Magnetic moments of Rb3ScV2O8 (P-3m1)

The starting structure is Materials Project mp-1209347.

VASP relaxed the atoms and the lattice in PBE+U, with PBE PAW potentials (O, Sc_sv, V_pv, Rb_sv), a 520 eV cutoff, Gaussian smearing of 0.05 eV, U = 3.25 eV on V d and 5×5×3 k-points along the computed cell's own vectors. r2SCAN was run once at that geometry, with no U, from the same starting spins. The spins are collinear and spin–orbit coupling is left out, so no moment has an orbital part. An atom's moment is the part within a sphere round it, so the atoms' moments needn't add up to the cell's.

Computing times, on virtual CPUs of a shared server
Method | k-points | Work | Runs | Total CPU time
PBE+U (VASP) | 5×5×3 | 1 cell of 14 atoms, relaxed | 5 | 2.3 h
r2SCAN (VASP) | 5×5×3 | 1 cell of 14 atoms, fixed geometry | 1 | 14 min
A total includes any relaxation, mostly from another method's geometry, and further runs for band edges, spin states, other properties or references, whose cells and meshes can differ.

The PBE+U formation energy is against the pure elements, each relaxed by the same method but with no U on V. It includes the fitted corrections of Wang et al. (2021) that the Materials Project uses: −0.687 eV for each O and −1.700 eV for each V. In a test on known compounds, such values lay typically 0.05 eV per atom from measured enthalpies, and over 0.18 in one case of ten. It doesn't show whether the crystal is stable against other compounds.

Property | Method and value
Net spin moment of the 14-atom cell | PBE+U gives 0.00 μB, r2SCAN gives 0.00 μB
Formation energy | PBE+U gives −2.691 eV/atom
Volume | PBE+U gives 17.27 Å³ per atom

In PBE+U the state given has no atom with a moment of 0.1 μB or more, and a gap at the computed k-points. Its spins started with sizes of 3 μB on V. The crystal was first relaxed from a start with parallel spins, and two other patterns of signs were then tried at that geometry. Both ended with much the same moments as the first. An order that wasn't tried may lie lower. The relaxation kept the symmetry of the atoms and their starting spins. Any distortions of under 0.02 Å were then averaged out.

The crystal is trigonal (P-3m1). Its 14-atom cell in extended XYZ format, in Å:
14
Lattice="5.9268 0 0 -2.9634 5.1327 0 0 0 7.9501" pbc="T T T"
O 0 3.422 0.479
O 2.963 1.711 7.471
O -1.449 4.258 2.741
O 4.412 0.874 5.209
O 0 1.749 2.741
O 2.963 3.384 5.209
O 1.449 4.258 2.741
O 1.515 0.874 5.209
Sc 0 0 3.975
V 0 3.422 2.165
V 2.963 1.711 5.785
Rb 0 3.422 5.649
Rb 2.963 1.711 2.301
Rb 0 0 0

Spin moments in μB, in the same order of atoms:
PBE+U: 0.00 0.00 0.00 0.00 0.00 0.00 0.00 0.00 0.00 0.00 0.00 0.00 0.00 0.00
r2SCAN: 0.00 0.00 0.00 0.00 0.00 0.00 0.00 0.00 0.00 0.00 0.00 0.00 0.00 0.00